Hexagonal TaRuAl from first principles

TaRuAl was derived from TaIrAl (P-62m) by replacing Ir by Ru.

How was it computed?
r2SCAN: meta-GGA DFT (our DFT code), gave the structure
PBEsol: plane-wave DFT (our DFT code), relaxed for itself

Computing times, on virtual CPUs of a shared AMD EPYC server
Method | k-points | One run
r2SCAN (our DFT code) | 5×5×10 | 61 s on 1 CPU
PBEsol (our DFT code) | 5×5×10 | 32 s on 1 CPU
MS1 (VASP) | 5×5×10 | not given
r2SCAN+rVV10 (our DFT code) | 5×5×10 | 78 s on 2 CPUs
HSE06 (our DFT code) | 5×5×10 | 2.7 min on 6 CPUs
One run is the wall time to compute the 9-atom cell from scratch, at fixed geometry with those k-points, plus any analysis of its bands, orbitals and charges, which differs between methods.

The resistivity is only the part that phonons cause in a perfect, ordered crystal, by the Boltzmann equation with harmonic phonons and no thermal expansion. In tests, half of 74 compounds measured 1.1 to 2 times r2SCAN's value, or 1.2 to 2.1 times PBEsol's, in part from their defects. A quarter measured more, carbides often several times as much, and a few about a third less than was computed. Spin-orbit coupling is left out, and can matter with Ta: in tests with Ta, W, Re, Ir and Pt, leaving it out put the resistivity 4 to 36% low. The mean over directions is the inverse of the mean conductivity, and is near a polycrystal's value.

What does the calculation predict?
Method | Formation energy (eV/atom) | Volume per atom (Å³) | Resistivity from phonons at 300 K (mean over directions), in μΩ cm | Bulk modulus (GPa)
r2SCAN | −0.498 | 15.51 | n/a | n/a
PBEsol | −0.427 | 15.29 | 110.1 | 216

It has no band gap in r2SCAN, and the states at the Fermi level are mainly Ta d and Ru d. It has none in HSE06 either.

What is known of its stability?
At 0 K, r2SCAN finds no imaginary vibration in a supercell of 144 atoms.

Where are the atoms?
The crystal is hexagonal (P-62m). Its primitive cell in POSCAR format:
TaRuAl
1.0
7.266 0 0
-3.633 6.2925 0
0 0 3.0531
Al Ta Ru
3 3 3
Direct
0.7183 0 0.5
0.2817 0.2817 0.5
0 0.7183 0.5
0.38 0 0
0.62 0.62 0
0 0.38 0
0 0 0
0.3333 0.6667 0.5
0.6667 0.3333 0.5